Relaxed structures: NbMo3S8

In NbMo3S8, every Nb atom was replaced by Ta, W or Re. Each began in the structure of NbMo3S8, and the atoms and the lattice relaxed within its symmetry.

NbMo3S8 (Imm2), relaxed in r2SCAN+D3(BJ):
{"group": "Imm2", "cell": {"a": 3.215, "b": 24.366, "c": 5.571}, "sites": [["Mo", "2a", 0, 0, 0.6636], ["Mo", "4d", 0, 0.25, 0.3334], ["Nb", "2b", 0, 0.5, 0.6709], ["S", "4d", 0, 0.0646, 0.3375], ["S", "4d", 0, 0.1869, 0.6666], ["S", "4d", 0, 0.313, 0.6668], ["S", "4d", 0, 0.4368, 0.3285]]}

NbMo3S8 (Imm2), relaxed in rVV10:
{"group": "Imm2", "cell": {"a": 3.26, "b": 24.565, "c": 5.648}, "sites": [["Mo", "2a", 0, 0, 0.6642], ["Mo", "4d", 0, 0.25, 0.3334], ["Nb", "2b", 0, 0.5, 0.6702], ["S", "4d", 0, 0.065, 0.3373], ["S", "4d", 0, 0.1865, 0.6666], ["S", "4d", 0, 0.3135, 0.6667], ["S", "4d", 0, 0.4363, 0.3288]]}

TaMo3S8 (Imm2), relaxed in r2SCAN+D3(BJ):
{"group": "Imm2", "cell": {"a": 3.213, "b": 24.423, "c": 5.569}, "sites": [["Mo", "2a", 0, 0, 0.6649], ["Mo", "4d", 0, 0.25, 0.3335], ["S", "4d", 0, 0.0642, 0.3361], ["S", "4d", 0, 0.187, 0.6667], ["S", "4d", 0, 0.3129, 0.6669], ["S", "4d", 0, 0.4368, 0.3295], ["Ta", "2b", 0, 0.5, 0.6696]]}

TaMo3S8 (Imm2), relaxed in rVV10:
{"group": "Imm2", "cell": {"a": 3.258, "b": 24.608, "c": 5.646}, "sites": [["Mo", "2a", 0, 0, 0.6657], ["Mo", "4d", 0, 0.25, 0.3334], ["S", "4d", 0, 0.0646, 0.3363], ["S", "4d", 0, 0.1866, 0.6666], ["S", "4d", 0, 0.3134, 0.6668], ["S", "4d", 0, 0.4362, 0.3297], ["Ta", "2b", 0, 0.5, 0.6688]]}

Mo3WS8 (Imm2), relaxed in r2SCAN+D3(BJ):
{"group": "Imm2", "cell": {"a": 3.169, "b": 24.721, "c": 5.489}, "sites": [["Mo", "2a", 0, 0, 0.6678], ["Mo", "4d", 0, 0.25, 0.3333], ["S", "4d", 0, 0.0629, 0.3329], ["S", "4d", 0, 0.1872, 0.6666], ["S", "4d", 0, 0.3129, 0.6666], ["S", "4d", 0, 0.437, 0.3339], ["W", "2b", 0, 0.5, 0.6655]]}

ReMo3S8 (Imm2), relaxed in r2SCAN+D3(BJ):
{"group": "Imm2", "cell": {"a": 3.161, "b": 24.611, "c": 5.502}, "sites": [["Mo", "2a", 0, 0, 0.6847], ["Mo", "4d", 0, 0.2501, 0.3339], ["Re", "2b", 0, 0.5, 0.6477], ["S", "4d", 0, 0.0605, 0.3329], ["S", "4d", 0, 0.1868, 0.6666], ["S", "4d", 0, 0.3132, 0.6672], ["S", "4d", 0, 0.4349, 0.3332]]}

ReMo3S8 (Imm2), relaxed in rVV10:
{"group": "Imm2", "cell": {"a": 3.205, "b": 24.786, "c": 5.581}, "sites": [["Mo", "2a", 0, 0, 0.6851], ["Mo", "4d", 0, 0.2501, 0.334], ["Re", "2b", 0, 0.5, 0.6469], ["S", "4d", 0, 0.0611, 0.3332], ["S", "4d", 0, 0.1863, 0.6667], ["S", "4d", 0, 0.3137, 0.6673], ["S", "4d", 0, 0.4342, 0.3327]]}
